Crystal record: PdCuIn4 (I422)

PdCuIn4 was modelled from AgCuIn4 (I422; itself made from AgIn2 by substitution) by replacing Ag by Pd.

The geometry is from PBEsol (VASP, 500 eV cutoff) under symmetry constraints. Values from the machine-learned potential MACE-MPA-0 follow a separate relaxation.

Computing times, on virtual CPUs of a shared server
Method | k-points | One run
PBEsol (VASP) | 8×8×8 | 3.7 min on 1 CPU
MACE-MPA-0 | n/a | under 1 s on 1 CPU
One run is the wall time to compute the 6-atom cell from scratch, at fixed geometry with those k-points, plus any analysis of its bands, orbitals and charges, which differs between methods.

The density of states is a broadened average over interpolated bands, and can be 20% or more from the value at the Fermi level itself. A review of the runs doubts the density of states, as the k-mesh, or the interpolation on it, may be too coarse.

The crystal is tetragonal (I422). Its primitive cell in JSON:
{"lattice_angstrom": [[-3.3026, 3.3026, 2.6797], [3.3026, -3.3026, 2.6797], [3.3026, 3.3026, -2.6797]], "species": ["Cu", "Pd", "In", "In", "In", "In"], "fractional": [[0.0, 0.0, 0.0], [0.5, 0.5, 0.0], [0.0889, 0.9111, 0.5], [0.9111, 0.4111, 0.8221], [0.5889, 0.0889, 0.1779], [0.4111, 0.5889, 0.5]]}

Property | Method and value
Formation energy (eV/atom) | PBEsol gives −0.226, MACE-MPA-0 gives −0.210
Volume per atom (Å³) | PBEsol gives 19.48, MACE-MPA-0 gives 20.49
Bulk modulus (GPa) | MACE-MPA-0 gives 67
Density of states at E_F (states/eV per atom) | PBEsol gives 0.39

It has no band gap in PBEsol.

At 0 K, MACE-MPA-0 finds no imaginary vibration in a supercell of 48 atoms.